Tetragonal LaTaNbCu2 from first principles

This crystal was modelled from LaTaNbIr2 (I-4m2) by replacing Ir by Cu.

Method
We optimised the atoms and lattice with plane-wave r2SCAN in our DFT code, keeping the symmetry. For comparison we relaxed it with the hybrid HSE06 (our DFT code), PBEsol (our DFT code) and the machine-learned potential PET-OMAD-S.

Computing times, on virtual CPUs of a shared AMD EPYC server
Method | k-points | One run
r2SCAN (our DFT code) | 9×9×9 | 58 s on 1 CPU
r2SCAN (GPAW) | 9×9×9 | not given
PBEsol (our DFT code) | 9×9×9 | 26 s on 1 CPU
SCAN (VASP) | 9×9×9 | not given
HSE06 (our DFT code) | 7×7×7 | 57 s on 4 CPUs
PET-OMAD-S | n/a | under 1 s on 1 CPU
One run is the wall time to compute the 5-atom cell from scratch, at fixed geometry with those k-points, plus any analysis of its bands, orbitals and charges, which differs between methods.

The cell's proportions changed by 36% as it relaxed. A machine-learned potential finds that this structure, once disturbed, distorts and gains at least 47 meV per atom. HSE06 tends to make a metal's bands too wide and its moments too large, so a GGA is often nearer to measurement. The density of states is a broadened average over interpolated bands, and can be 20% or more from the value at the Fermi level itself.

Structure
Tetragonal, I-4m2 (No. 119), with a = 3.943 Å, c = 12.598 Å
Nb 2c (0, 1/2, 1/4)
La 2a (0, 0, 0)
Ta 2d (1/2, 0, 1/4)
Cu 4e (0, 0, 0.3967)

Properties
Property | Method and value
Formation energy (eV/atom) | r2SCAN gives 0.207, HSE06 gives 0.260, PBEsol gives 0.204, PET-OMAD-S gives 0.232
Volume per atom (Å³) | r2SCAN gives 19.58, HSE06 gives 19.79, PBEsol gives 18.96, PET-OMAD-S gives 18.98
Density of states at E_F (states/eV per atom) | r2SCAN gives 1.23, HSE06 gives 0.93, PBEsol gives 1.27

It has no band gap in r2SCAN. It has none in HSE06 either. M11-L in the program VASP has no result, as it failed a test of convergence.

Stability
At 0 K, PBEsol finds it unstable against strain. In r2SCAN it is unstable against its elements.